Relaxed structures from a DFT study of Al on Ti's site in SrTiO3 (Pm-3m)

They can include metastable forms and reference structures, such as a clean host or a free molecule. Learned potentials proposed many of the starting structures, and made any amorphous part.

A periodic cell (36 O, 12 Sr and 12 Ti atoms), relaxed in r2SCAN:
60
Lattice="3.9067 7.8133 3.9067 3.9067 3.9067 -7.8133 -3.9067 7.8133 -3.9067" pbc="T T T"
O 0 9.767 -9.767
O 1.953 5.86 -7.813
Sr 0 7.813 -7.813
O 1.953 9.767 -7.813
Sr 0 11.72 -7.813
O 1.953 13.673 -7.813
O 1.953 3.907 -5.86
O 0 5.86 -5.86
Ti 1.953 5.86 -5.86
O 3.907 5.86 -5.86
O -1.953 7.813 -5.86
O 1.953 7.813 -5.86
Ti -1.953 9.767 -5.86
O 0 9.767 -5.86
Ti 1.953 9.767 -5.86
O 3.907 9.767 -5.86
O 1.953 11.72 -5.86
Ti 1.953 13.673 -5.86
O 3.907 13.673 -5.86
O 1.953 15.627 -5.86
O 1.953 1.953 -3.907
Sr 0 3.907 -3.907
O -1.953 5.86 -3.907
O 1.953 5.86 -3.907
Sr 0 7.813 -3.907
Sr 3.907 7.813 -3.907
O -1.953 9.767 -3.907
O 1.953 9.767 -3.907
O 5.86 9.767 -3.907
Sr 0 11.72 -3.907
Sr 3.907 11.72 -3.907
O 1.953 13.673 -3.907
O 0 1.953 -1.953
O -1.953 3.907 -1.953
O 1.953 3.907 -1.953
Ti -1.953 5.86 -1.953
O 0 5.86 -1.953
Ti 1.953 5.86 -1.953
O 3.907 5.86 -1.953
O -1.953 7.813 -1.953
O 1.953 7.813 -1.953
Ti -1.953 9.767 -1.953
O 0 9.767 -1.953
Ti 1.953 9.767 -1.953
O 3.907 9.767 -1.953
Ti 5.86 9.767 -1.953
O 1.953 11.72 -1.953
O 0 13.673 -1.953
Ti 1.953 13.673 -1.953
Sr 0 0 0
Sr 0 3.907 0
O 1.953 5.86 0
Sr 0 7.813 0
Sr 3.907 7.813 0
O 1.953 9.767 0
Sr 0 11.72 0
O 1.953 3.907 1.953
Ti 1.953 5.86 1.953
O 1.953 7.813 1.953
Ti 1.953 9.767 1.953

A periodic cell (1 Al, 36 O, 12 Sr and 11 Ti atoms, charge -1), relaxed in r2SCAN:
60
Lattice="3.9067 7.8133 3.9067 3.9067 3.9067 -7.8133 -3.9067 7.8133 -3.9067" pbc="T T T"
O -0.006 9.772 -9.763
Ti 1.942 9.819 -9.777
O 1.954 15.603 -9.764
O 1.954 5.859 -7.812
Sr 3.911 7.803 -7.806
O 1.955 9.769 -7.812
Sr 0.007 11.723 -7.829
Sr 3.9 11.727 -7.819
O 1.949 13.671 -7.838
O 1.952 3.908 -5.859
O 0.006 5.863 -5.861
Ti 2.016 5.859 -5.859
O 3.929 5.86 -5.86
O -1.953 7.815 -5.86
O 1.956 7.814 -5.859
O 0.002 9.764 -5.861
Ti 1.955 9.765 -5.863
O 3.906 9.766 -5.858
O 1.951 11.718 -5.861
Ti 1.951 13.672 -5.925
O 3.905 13.67 -5.866
Ti 5.859 13.672 -5.86
O 1.954 15.625 -5.862
O 5.857 15.628 -5.861
Ti -1.953 9.766 -5.797
O 1.949 1.954 -3.9
O -1.952 5.862 -3.911
O 1.956 5.861 -3.905
Sr -3.9 7.812 -3.9
Sr -0.017 7.815 -3.9
Sr 3.919 7.809 -3.913
O -1.95 9.768 -3.884
O 1.95 9.767 -3.909
O 5.858 9.764 -3.903
Sr -0.01 11.715 -3.894
Sr 3.914 11.72 -3.906
O 1.955 13.672 -3.914
Sr 3.906 15.624 -3.915
O 1.956 3.908 -1.954
O 0.001 5.861 -1.954
Ti 1.949 5.858 -1.951
O 3.905 5.863 -1.953
O -1.953 7.833 -1.955
O 1.949 7.812 -1.955
Al -1.955 9.764 -1.955
O -0.024 9.767 -1.954
Ti 1.888 9.765 -1.954
O 3.9 9.765 -1.953
O 1.953 11.718 -1.956
O 0.005 13.668 -1.958
Ti 1.979 13.672 -1.979
O 0.002 1.957 -1.948
Ti 5.832 9.765 -1.927
O 1.952 5.857 -0.002
Sr 3.904 7.814 0.009
O 1.952 9.767 -0.002
Sr -0.007 11.72 -0.006
Sr 3.897 11.72 -0.001
Ti 1.962 5.803 1.962
O 1.955 7.81 1.955

A periodic cell (1 Al, 36 O, 12 Sr and 11 Ti atoms, charge +1), relaxed in r2SCAN:
60
Lattice="3.9067 7.8133 3.9067 3.9067 3.9067 -7.8133 -3.9067 7.8133 -3.9067" pbc="T T T"
Ti 1.914 9.65 -9.784
O 1.512 12.046 -9.769
O 2.057 5.856 -7.779
O 1.979 9.832 -7.847
O 2.064 13.75 -7.82
Sr 3.905 15.627 -7.798
Sr -0.055 11.667 -7.731
Ti 1.954 13.683 -5.956
O 4.297 5.321 -5.852
Ti 1.824 5.832 -5.865
O 2.176 7.772 -5.877
O 5.762 7.798 -5.861
O 0.037 9.695 -5.898
Ti 5.816 9.704 -5.854
Ti 1.962 9.761 -5.884
O 3.921 9.846 -5.868
O 1.952 11.72 -5.864
Ti 5.861 13.596 -5.853
O 0.008 13.656 -5.862
O 3.898 17.538 -5.854
O 0.023 5.942 -5.848
Ti -1.973 9.765 -5.774
O 3.941 13.691 -5.786
O 1.942 15.619 -5.821
Sr 7.752 11.652 -3.964
Sr 0.023 11.751 -3.961
O 1.948 1.967 -3.906
O -1.974 5.94 -3.881
O 2.035 5.877 -3.944
Sr 0.001 7.846 -3.922
Sr 3.905 7.842 -3.863
O 1.957 9.772 -3.916
O 5.859 9.756 -3.914
O -1.845 9.858 -3.896
Sr 3.861 11.698 -3.926
O 1.961 13.662 -3.876
Sr 3.834 15.622 -3.92
O -1.891 3.934 -1.955
O 1.904 3.939 -1.987
Ti 1.949 5.893 -1.96
O -0.046 6.062 -1.988
O 2.01 7.828 -1.953
Ti 1.927 9.775 -1.957
O 3.9 9.761 -1.956
Al -1.779 9.928 -1.961
O 5.817 11.722 -1.953
O -0.011 13.624 -1.963
Ti 1.878 13.677 -1.988
O 0.017 1.959 -1.929
O 0.006 9.736 -1.948
Ti 5.831 9.764 -1.919
O 1.995 11.729 -1.908
O 1.925 15.631 -1.945
Sr 0.018 3.906 -0.026
O 1.936 5.859 -0.018
Sr 0.021 7.818 0.022
Sr 3.908 7.814 -0.023
O 1.961 9.769 0.025
Sr 3.899 11.673 0.005
O 1.983 7.814 1.949

A periodic cell (1 Al, 78 O, 26 Sr and 25 Ti atoms, charge -1), relaxed in r2SCAN:
130
Lattice="11.72 3.9067 0 0 11.72 -3.9067 3.9067 0 11.72" pbc="T T T"
O 5.858 13.67 -3.907
O 1.953 7.813 -1.952
Ti 1.944 9.835 -1.952
O 3.907 9.767 -1.954
Ti 5.856 9.765 -1.951
O 7.812 9.767 -1.953
Ti 9.766 9.765 -1.952
O 11.717 9.766 -1.954
O 1.953 11.747 -1.952
O 5.858 11.717 -1.954
O 9.764 11.717 -1.953
O 7.815 13.673 -1.952
Ti 9.745 13.673 -1.952
O 11.719 13.674 -1.953
Sr 0.017 0.021 0.02
O 1.953 1.955 0.027
Sr 3.89 3.891 0.021
Sr 7.814 3.907 0.011
O 1.951 5.859 -0.002
O 5.86 5.86 -0.002
O 9.767 5.859 -0.002
Sr 3.894 7.808 0.004
Sr 7.823 7.802 0.004
Sr 11.739 7.794 0.014
O 1.954 9.767 0.002
O 5.86 9.764 0
O 9.764 9.768 0
Sr 3.886 11.738 -0.013
Sr 7.801 11.731 -0.004
Sr 11.73 11.724 -0.003
O 9.765 13.672 0.002
Ti 9.834 5.859 1.945
Al 1.953 1.953 1.954
O 3.879 1.952 1.955
Ti 5.791 1.954 1.962
O 1.952 3.879 1.953
O 5.86 3.907 1.954
O 9.765 3.906 1.952
Ti 1.96 5.791 1.952
O 3.906 5.858 1.954
Ti 5.88 5.859 1.952
O 7.811 5.86 1.952
O 11.746 5.861 1.952
O 1.952 7.813 1.952
O 5.861 7.816 1.953
O 9.766 7.816 1.953
Ti 1.954 9.744 1.954
O 3.908 9.766 1.954
Ti 5.858 9.768 1.952
O 7.813 9.766 1.953
Ti 9.769 9.768 1.951
O 11.717 9.766 1.954
O 5.862 11.718 1.953
O 9.766 11.72 1.955
Ti 9.768 13.675 1.952
O 11.718 13.674 1.955
O 1.952 1.95 3.88
O 5.858 1.953 3.908
Sr 3.889 3.885 3.888
Sr 7.811 3.906 3.896
Sr 11.735 3.922 3.884
O 5.859 5.861 3.907
O 9.767 5.862 3.907
Sr 3.9 7.801 3.893
Sr 7.821 7.804 3.898
Sr 11.74 7.791 3.886
O 5.86 9.766 3.907
O 9.765 9.768 3.907
O 13.671 9.766 3.909
Sr 3.905 11.733 3.902
Sr 7.803 11.729 3.914
Sr 11.73 11.712 3.899
O 9.766 13.673 3.908
O 13.673 13.671 3.911
Ti 13.674 5.852 5.792
O 3.906 1.954 5.86
Ti 5.859 1.953 5.882
O 7.815 1.954 5.861
O 5.859 3.908 5.859
O 9.766 3.907 5.862
O 13.67 3.905 5.86
O 3.906 5.861 5.862
Ti 5.858 5.859 5.858
O 7.812 5.861 5.859
Ti 9.764 5.858 5.856
O 11.716 5.859 5.86
O 5.858 7.814 5.859
O 9.764 7.813 5.861
O 13.671 7.813 5.861
O 3.906 9.765 5.858
Ti 5.857 9.771 5.86
O 7.813 9.766 5.858
Ti 9.766 9.766 5.86
O 11.718 9.767 5.861
Ti 13.674 9.762 5.861
O 5.859 11.719 5.859
O 9.767 11.719 5.86
O 13.673 11.718 5.862
Ti 9.768 13.675 5.864
O 11.72 13.671 5.861
Ti 13.674 13.673 5.862
O 5.859 1.954 7.812
Sr 3.907 3.893 7.817
Sr 7.801 3.902 7.822
Sr 11.731 3.91 7.805
O 5.859 5.861 7.81
O 9.766 5.859 7.812
O 13.673 5.859 7.815
Sr 3.911 7.825 7.828
Sr 7.802 7.821 7.821
Sr 11.728 7.804 7.806
O 5.861 9.765 7.812
O 9.766 9.766 7.813
O 13.671 9.766 7.813
Sr 7.789 11.741 7.833
Sr 11.711 11.729 7.822
O 13.673 13.672 7.813
Ti 13.672 5.859 9.744
O 3.905 1.952 9.767
Ti 5.858 1.961 9.835
O 7.815 1.953 9.767
O 5.861 3.908 9.767
O 9.766 3.906 9.764
O 13.674 3.904 9.768
Ti 5.857 5.882 9.767
O 7.813 5.859 9.764
Ti 9.764 5.857 9.768
O 11.716 5.858 9.765
O 9.765 7.812 9.765
O 13.669 7.814 9.767

A periodic cell (78 O, 26 Sr and 26 Ti atoms), relaxed in r2SCAN:
130
Lattice="11.72 3.9067 0 0 11.72 -3.9067 3.9067 0 11.72" pbc="T T T"
O 0 5.86 -1.953
O 1.953 7.813 -1.953
O 5.86 7.813 -1.953
Ti 1.953 9.767 -1.953
O 3.907 9.767 -1.953
Ti 5.86 9.767 -1.953
O 7.813 9.767 -1.953
Ti 9.767 9.767 -1.953
O 1.953 11.72 -1.953
O 5.86 11.72 -1.953
O 9.767 11.72 -1.953
O 7.813 13.673 -1.953
Ti 9.767 13.673 -1.953
O 11.72 13.673 -1.953
Sr 0 0 0
O 1.953 1.953 0
O 5.86 1.953 0
Sr 3.907 3.907 0
Sr 7.813 3.907 0
O 1.953 5.86 0
O 5.86 5.86 0
O 9.767 5.86 0
Sr 3.907 7.813 0
Sr 7.813 7.813 0
Sr 11.72 7.813 0
O 1.953 9.767 0
O 5.86 9.767 0
O 9.767 9.767 0
Sr 3.907 11.72 0
Sr 7.813 11.72 0
Sr 11.72 11.72 0
O 9.767 13.673 0
Ti 1.953 1.953 1.953
O 3.907 1.953 1.953
Ti 5.86 1.953 1.953
O 1.953 3.907 1.953
O 5.86 3.907 1.953
O 9.767 3.907 1.953
Ti 1.953 5.86 1.953
O 3.907 5.86 1.953
Ti 5.86 5.86 1.953
O 7.813 5.86 1.953
Ti 9.767 5.86 1.953
O 11.72 5.86 1.953
O 1.953 7.813 1.953
O 5.86 7.813 1.953
O 9.767 7.813 1.953
Ti 1.953 9.767 1.953
O 3.907 9.767 1.953
Ti 5.86 9.767 1.953
O 7.813 9.767 1.953
Ti 9.767 9.767 1.953
O 11.72 9.767 1.953
O 5.86 11.72 1.953
O 9.767 11.72 1.953
Ti 9.767 13.673 1.953
O 11.72 13.673 1.953
O 1.953 1.953 3.907
O 5.86 1.953 3.907
Sr 3.907 3.907 3.907
Sr 7.813 3.907 3.907
Sr 11.72 3.907 3.907
O 1.953 5.86 3.907
O 5.86 5.86 3.907
O 9.767 5.86 3.907
Sr 3.907 7.813 3.907
Sr 7.813 7.813 3.907
Sr 11.72 7.813 3.907
O 5.86 9.767 3.907
O 9.767 9.767 3.907
Sr 3.907 11.72 3.907
Sr 7.813 11.72 3.907
Sr 11.72 11.72 3.907
O 9.767 13.673 3.907
O 13.673 13.673 3.907
O 1.953 0 5.86
O 3.907 1.953 5.86
Ti 5.86 1.953 5.86
O 7.813 1.953 5.86
O 5.86 3.907 5.86
O 9.767 3.907 5.86
O 3.907 5.86 5.86
Ti 5.86 5.86 5.86
O 7.813 5.86 5.86
Ti 9.767 5.86 5.86
O 11.72 5.86 5.86
Ti 13.673 5.86 5.86
O 5.86 7.813 5.86
O 9.767 7.813 5.86
O 13.673 7.813 5.86
O 3.907 9.767 5.86
Ti 5.86 9.767 5.86
O 7.813 9.767 5.86
Ti 9.767 9.767 5.86
O 11.72 9.767 5.86
Ti 13.673 9.767 5.86
O 5.86 11.72 5.86
O 9.767 11.72 5.86
O 13.673 11.72 5.86
Ti 9.767 13.673 5.86
O 11.72 13.673 5.86
Ti 13.673 13.673 5.86
O 5.86 1.953 7.813
Sr 3.907 3.907 7.813
Sr 7.813 3.907 7.813
Sr 11.72 3.907 7.813
O 5.86 5.86 7.813
O 9.767 5.86 7.813
O 13.673 5.86 7.813
Sr 3.907 7.813 7.813
Sr 7.813 7.813 7.813
Sr 11.72 7.813 7.813
O 5.86 9.767 7.813
O 9.767 9.767 7.813
O 13.673 9.767 7.813
Sr 7.813 11.72 7.813
Sr 11.72 11.72 7.813
O 13.673 13.673 7.813
O 3.907 1.953 9.767
Ti 5.86 1.953 9.767
O 7.813 1.953 9.767
O 5.86 3.907 9.767
O 9.767 3.907 9.767
O 13.673 3.907 9.767
Ti 5.86 5.86 9.767
O 7.813 5.86 9.767
Ti 9.767 5.86 9.767
O 11.72 5.86 9.767
Ti 13.673 5.86 9.767
O 13.673 7.813 9.767

A periodic cell (1 Al, 78 O, 26 Sr and 25 Ti atoms, charge +1), relaxed in r2SCAN:
130
Lattice="11.72 3.9067 0 0 11.72 -3.9067 3.9067 0 11.72" pbc="T T T"
O 0.006 5.912 -1.96
O 2.026 7.844 -1.952
O 5.734 7.842 -1.953
Ti 1.906 9.65 -1.956
Ti 5.833 9.793 -1.955
Ti 9.751 9.762 -1.958
O 3.829 10.018 -1.957
O 5.916 11.732 -1.953
O 7.808 13.678 -1.956
Ti 9.729 13.66 -1.95
O 7.79 9.722 -1.948
O 9.721 11.708 -1.933
O 11.702 13.632 -1.95
O 2.045 2.051 0.004
Sr 3.932 3.908 -0.026
Sr 7.781 3.88 -0.028
O 9.853 5.845 0.043
O 1.95 5.86 -0.013
O 5.855 5.871 0.009
Sr 3.899 7.804 0.015
Sr 7.777 7.827 -0.042
Sr 11.711 7.812 -0.042
O 9.773 9.738 0.008
O 1.943 9.849 -0.026
O 5.839 9.765 -0.002
Sr 3.929 11.738 0.041
Sr 7.803 11.72 0.003
Sr 11.68 11.697 0.017
O 9.759 13.663 0.009
O 1.518 0.329 1.948
Al 2.12 2.125 1.949
Ti 9.623 5.826 1.943
O 2.017 7.823 1.914
O 7.833 9.619 1.943
Ti 1.95 9.758 1.948
O 5.929 11.705 1.945
O 11.719 13.622 1.946
O 3.908 1.934 1.955
Ti 5.841 1.952 1.974
O 1.841 3.905 1.952
O 5.903 3.922 1.954
O 9.706 3.899 1.961
O 12.111 5.301 1.952
Ti 1.906 5.834 1.95
O 3.893 5.791 1.95
Ti 5.769 5.86 1.957
O 7.824 5.958 1.958
O 10.031 7.743 1.964
O 5.784 7.806 1.956
Ti 9.765 9.736 1.957
O 3.91 9.814 1.957
Ti 5.848 9.759 1.955
O 11.726 9.865 1.957
O 9.702 11.692 1.958
Ti 9.753 13.65 1.967
O 2.04 2.044 3.899
O 5.858 1.963 3.911
Sr 3.927 3.917 3.948
Sr 7.782 3.869 3.935
O 9.862 5.841 3.882
O 1.955 5.871 3.903
O 5.859 5.875 3.904
Sr 3.884 7.821 3.912
Sr 7.788 7.824 3.94
O 9.757 9.74 3.904
O 5.874 9.773 3.909
Sr 3.898 11.733 3.9
Sr 7.807 11.724 3.919
Sr 11.709 11.721 3.909
O 9.784 13.664 3.905
O 13.662 13.671 3.895
Sr 11.667 3.841 3.979
Sr 11.725 7.827 3.951
O 7.827 5.855 5.825
Ti 13.68 5.857 5.77
O 3.902 9.774 5.838
Ti 13.651 13.662 5.849
O 3.92 1.925 5.896
Ti 5.862 1.949 5.912
O 7.819 1.984 5.863
O 5.85 3.916 5.867
O 9.786 3.901 5.875
O 13.649 3.919 5.859
O 3.91 5.876 5.862
Ti 5.858 5.858 5.867
Ti 9.779 5.852 5.85
O 11.735 5.882 5.861
O 5.867 7.83 5.878
O 9.757 7.809 5.859
O 13.695 7.828 5.894
Ti 5.852 9.765 5.863
O 7.807 9.769 5.87
Ti 9.76 9.764 5.861
O 11.715 9.755 5.86
Ti 13.671 9.761 5.861
O 5.873 11.734 5.872
O 9.757 11.717 5.859
O 13.669 11.722 5.857
Ti 9.76 13.674 5.86
O 11.718 13.665 5.86
Sr 15.561 15.572 7.737
O 5.874 1.946 7.812
Sr 3.898 3.88 7.803
Sr 7.818 3.887 7.813
Sr 11.727 3.913 7.805
O 5.878 5.898 7.81
O 9.778 5.874 7.814
O 13.668 5.863 7.838
Sr 3.868 7.79 7.793
Sr 7.825 7.797 7.786
Sr 11.728 7.809 7.804
O 5.832 9.842 7.834
O 9.743 9.769 7.818
O 13.664 9.785 7.819
Sr 7.831 11.738 7.785
Sr 11.707 11.722 7.817
O 13.672 13.662 7.81
O 7.825 1.979 9.735
O 5.832 3.92 9.72
Ti 13.678 5.86 9.725
O 3.919 1.944 9.776
Ti 5.863 1.929 9.848
O 9.789 3.918 9.76
O 13.643 3.907 9.771
Ti 5.857 5.785 9.76
O 7.807 5.825 9.771
Ti 9.759 5.867 9.762
O 11.715 5.926 9.811
O 13.71 7.817 9.777
O 9.763 1.965 11.714

A periodic cell (1 Al, 36 O, 12 Sr and 11 Ti atoms, charge -1), relaxed in r2SCAN:
60
Lattice="3.9067 7.8133 3.9067 3.9067 3.9067 -7.8133 -3.9067 7.8133 -3.9067" pbc="T T T"
O 1.839 11.738 -9.756
O 1.936 5.883 -7.815
O 2.002 9.747 -7.813
Sr 0.017 11.727 -7.834
O 1.94 13.682 -7.848
O 2.129 3.906 -5.885
Ti 2.031 5.865 -5.862
O 3.948 5.992 -5.896
O -1.779 7.816 -5.88
Ti 1.963 9.771 -5.869
O 0.017 9.933 -5.892
O 2.132 11.72 -5.886
Ti 1.956 13.671 -5.936
O 3.919 13.832 -5.907
O 1.809 7.813 -5.845
O 3.913 9.612 -5.828
Ti -1.942 9.766 -5.793
O 5.715 11.718 -5.848
O 0.018 13.512 -5.835
O 1.809 15.621 -5.846
O 3.924 17.43 -5.824
Sr -0.001 3.908 -3.908
O 2.011 5.838 -3.91
O -1.974 5.884 -3.911
Sr -3.891 7.807 -3.898
Sr -0.004 7.813 -3.908
Sr 3.931 7.807 -3.929
O -1.901 9.741 -3.881
O 5.911 9.742 -3.909
O 1.927 9.787 -3.91
Sr -0.006 11.72 -3.894
Sr 3.924 11.723 -3.915
O 2.005 13.65 -3.911
Sr 3.916 15.626 -3.919
O -1.776 3.903 -1.97
Ti -1.966 5.915 -1.973
Ti 1.952 5.857 -1.951
O 0.023 6.018 -1.991
O 2.13 7.813 -1.981
Al -1.944 9.763 -1.958
Ti 1.89 9.762 -1.96
O 3.924 9.926 -1.994
O -1.825 11.695 -1.971
Ti 1.99 13.67 -1.987
O 0.011 13.819 -1.993
O 1.805 3.906 -1.935
O -0.011 9.624 -1.926
Ti 5.833 9.77 -1.926
O 1.804 11.718 -1.935
O 3.923 13.513 -1.923
Sr 0.02 3.905 0.013
O 1.936 5.878 -0.006
Sr 0.001 7.813 -0.009
Sr 3.913 7.813 0.005
O 2.001 9.743 -0.008
O 5.838 9.788 -0.001
Sr -0.004 11.73 -0.01
Ti 1.959 9.77 1.948
Ti 1.966 5.808 1.967
O 3.925 9.605 1.991

A periodic cell (1 Al, 78 O, 26 Sr and 25 Ti atoms, charge -1), relaxed in r2SCAN:
130
Lattice="11.72 3.9067 0 0 11.72 -3.9067 3.9067 0 11.72" pbc="T T T"
O 2.058 7.812 -1.96
Ti 1.938 9.841 -1.952
Ti 5.852 9.767 -1.952
Ti 9.766 9.765 -1.952
O 3.912 9.862 -1.968
O 11.721 9.864 -1.968
O 1.875 11.747 -1.951
O 5.955 11.72 -1.964
Ti 9.737 13.675 -1.952
O 7.817 13.765 -1.97
O 5.757 7.813 -1.945
O 7.815 9.664 -1.941
O 9.672 11.716 -1.945
O 11.727 13.578 -1.938
Sr 0.01 0.014 0.012
O 1.97 1.947 0.028
O 5.847 1.96 -0.002
Sr 3.897 3.899 0.018
Sr 7.818 3.909 0.009
O 1.939 5.863 0
O 5.877 5.854 -0.002
O 9.756 5.868 0.002
Sr 3.897 7.812 0.003
Sr 7.827 7.804 0.003
Sr 11.739 7.798 0.01
O 1.973 9.763 0
O 5.851 9.774 -0.001
O 9.782 9.759 0.001
Sr 3.891 11.734 -0.01
Sr 7.801 11.729 -0.003
Sr 11.732 11.721 -0.003
O 9.756 13.678 0.002
O 9.862 3.903 1.946
Ti 9.841 5.859 1.941
O 11.749 5.94 1.94
O 3.904 5.955 1.938
O 5.96 7.816 1.945
O 7.816 9.869 1.941
O 2.057 11.722 1.946
O 9.876 11.72 1.945
O 11.721 13.777 1.939
O 3.881 1.873 1.967
Al 1.955 1.953 1.953
Ti 5.787 1.954 1.966
O 2.035 3.879 1.951
O 5.769 3.909 1.959
Ti 1.97 5.785 1.952
O 7.814 5.767 1.97
Ti 5.891 5.858 1.951
O 1.853 7.814 1.959
O 9.676 7.812 1.964
Ti 1.956 9.739 1.952
O 3.91 9.668 1.969
O 11.72 9.67 1.967
Ti 5.862 9.769 1.952
Ti 9.776 9.767 1.953
O 5.763 11.72 1.955
O 7.817 13.565 1.966
Ti 9.77 13.674 1.953
O 5.875 1.945 3.904
O 1.94 1.959 3.878
Sr 3.9 3.892 3.894
Sr 7.81 3.905 3.897
Sr 11.733 3.914 3.887
O 1.967 5.854 3.907
O 5.842 5.873 3.905
O 9.785 5.852 3.908
Sr 3.906 7.802 3.896
Sr 7.825 7.809 3.899
Sr 11.738 7.794 3.889
O 5.878 9.761 3.907
O 9.756 9.777 3.907
Sr 3.907 11.734 3.903
Sr 7.809 11.727 3.918
Sr 11.732 11.707 3.902
O 9.784 13.662 3.907
O 13.659 13.682 3.909
O 3.908 2.058 5.84
Ti 13.677 5.847 5.785
O 7.814 5.971 5.843
O 9.87 7.814 5.849
O 3.909 9.869 5.844
O 11.722 9.868 5.848
Ti 5.86 1.954 5.889
O 5.968 3.909 5.85
O 9.661 3.907 5.87
O 3.908 5.757 5.876
O 11.721 5.76 5.873
Ti 5.859 5.86 5.858
Ti 9.766 5.859 5.855
O 5.755 7.815 5.867
O 13.573 7.813 5.864
O 7.816 9.665 5.872
Ti 5.86 9.773 5.859
Ti 9.768 9.767 5.86
Ti 13.676 9.76 5.861
O 5.964 11.72 5.855
O 9.669 11.719 5.871
O 13.784 11.718 5.853
O 11.724 13.562 5.876
Ti 9.77 13.675 5.865
Ti 13.676 13.673 5.862
O 5.847 1.958 7.812
Sr 3.91 3.894 7.817
Sr 7.804 3.905 7.824
Sr 11.733 3.909 7.802
O 5.88 5.851 7.81
O 9.754 5.87 7.812
O 13.691 5.855 7.814
Sr 3.91 7.824 7.823
Sr 7.805 7.826 7.817
Sr 11.727 7.805 7.801
O 5.85 9.772 7.813
O 9.784 9.755 7.813
O 13.66 9.771 7.813
Sr 7.797 11.739 7.831
Sr 11.711 11.724 7.821
O 13.697 13.659 7.814
Ti 13.675 5.859 9.737
O 3.91 1.848 9.786
Ti 5.859 1.967 9.841
O 7.818 2.053 9.754
O 5.761 3.904 9.774
O 9.878 3.906 9.756
O 13.572 3.904 9.776
O 7.817 5.756 9.78
Ti 5.86 5.888 9.767
Ti 9.764 5.859 9.766
O 11.721 5.966 9.753
O 13.776 7.813 9.765

A periodic cell (36 O, 12 Sr and 12 Ti atoms), relaxed in HSE06:
60
Lattice="3.9067 7.8133 3.9067 3.9067 3.9067 -7.8133 -3.9067 7.8133 -3.9067" pbc="T T T"
O 0 9.767 -9.767
O 1.953 5.86 -7.813
Sr 0 7.813 -7.813
O 1.953 9.767 -7.813
Sr 0 11.72 -7.813
O 1.953 13.673 -7.813
O 1.953 3.907 -5.86
O 0 5.86 -5.86
Ti 1.953 5.86 -5.86
O 3.907 5.86 -5.86
O -1.953 7.813 -5.86
O 1.953 7.813 -5.86
Ti -1.953 9.767 -5.86
O 0 9.767 -5.86
Ti 1.953 9.767 -5.86
O 3.907 9.767 -5.86
O 1.953 11.72 -5.86
Ti 1.953 13.673 -5.86
O 3.907 13.673 -5.86
O 1.953 15.627 -5.86
O 1.953 1.953 -3.907
Sr 0 3.907 -3.907
O -1.953 5.86 -3.907
O 1.953 5.86 -3.907
Sr 0 7.813 -3.907
Sr 3.907 7.813 -3.907
O -1.953 9.767 -3.907
O 1.953 9.767 -3.907
O 5.86 9.767 -3.907
Sr 0 11.72 -3.907
Sr 3.907 11.72 -3.907
O 1.953 13.673 -3.907
O 0 1.953 -1.953
O -1.953 3.907 -1.953
O 1.953 3.907 -1.953
Ti -1.953 5.86 -1.953
O 0 5.86 -1.953
Ti 1.953 5.86 -1.953
O 3.907 5.86 -1.953
O -1.953 7.813 -1.953
O 1.953 7.813 -1.953
Ti -1.953 9.767 -1.953
O 0 9.767 -1.953
Ti 1.953 9.767 -1.953
O 3.907 9.767 -1.953
Ti 5.86 9.767 -1.953
O 1.953 11.72 -1.953
O 0 13.673 -1.953
Ti 1.953 13.673 -1.953
Sr 0 0 0
Sr 0 3.907 0
O 1.953 5.86 0
Sr 0 7.813 0
Sr 3.907 7.813 0
O 1.953 9.767 0
Sr 0 11.72 0
O 1.953 3.907 1.953
Ti 1.953 5.86 1.953
O 1.953 7.813 1.953
Ti 1.953 9.767 1.953

A periodic cell (1 Al, 36 O, 12 Sr and 11 Ti atoms, charge +1), relaxed in HSE06:
60
Lattice="3.9067 7.8133 3.9067 3.9067 3.9067 -7.8133 -3.9067 7.8133 -3.9067" pbc="T T T"
Ti 1.916 9.625 -9.786
O 1.534 12.065 -9.767
O 0.44 13.097 -9.758
O 2.054 5.851 -7.774
O 1.98 9.825 -7.845
O 2.074 13.762 -7.798
Sr 3.906 15.634 -7.792
Sr -0.062 11.659 -7.743
Ti 1.954 13.691 -5.963
Ti 1.792 5.838 -5.864
O 2.156 7.775 -5.879
O 5.774 7.806 -5.863
O 0.043 9.703 -5.899
Ti 1.949 9.763 -5.889
O 3.922 9.836 -5.873
O 1.953 11.723 -5.871
Ti 5.853 13.576 -5.853
O 0.012 13.669 -5.871
O 3.901 17.549 -5.853
O 0.019 5.937 -5.848
O -1.977 7.821 -5.84
Ti 5.806 9.703 -5.848
Ti -1.981 9.764 -5.771
O 3.947 13.681 -5.782
O 1.95 15.623 -5.819
Sr 0.026 11.755 -3.978
O 1.947 1.965 -3.912
O -1.976 5.922 -3.875
O 2.033 5.881 -3.947
Sr -0.002 7.843 -3.922
Sr 3.89 7.85 -3.861
O 1.962 9.774 -3.916
O 5.857 9.757 -3.918
O -1.836 9.868 -3.92
Sr 7.755 11.646 -3.948
Sr 3.856 11.69 -3.927
O 1.957 13.668 -3.864
Sr 3.826 15.632 -3.915
O 1.918 3.943 -1.991
Ti 1.946 5.887 -1.958
O -0.042 6.04 -1.988
O 1.994 7.828 -1.959
Ti 1.932 9.776 -1.961
O 3.901 9.755 -1.953
Al -1.763 9.939 -1.965
O 5.811 11.725 -1.952
O -0.011 13.631 -1.962
Ti 1.856 13.674 -1.994
O 0.018 1.97 -1.922
O -1.907 3.932 -1.95
O 0.019 9.751 -1.948
Ti 5.827 9.766 -1.911
O 1.994 11.731 -1.913
Sr 0.013 3.916 -0.029
O 1.944 5.865 -0.019
Sr 0.018 7.805 0.018
Sr 3.908 7.817 -0.024
O 1.964 9.766 0.028
Sr 3.908 11.669 0.009
O 1.984 7.815 1.952
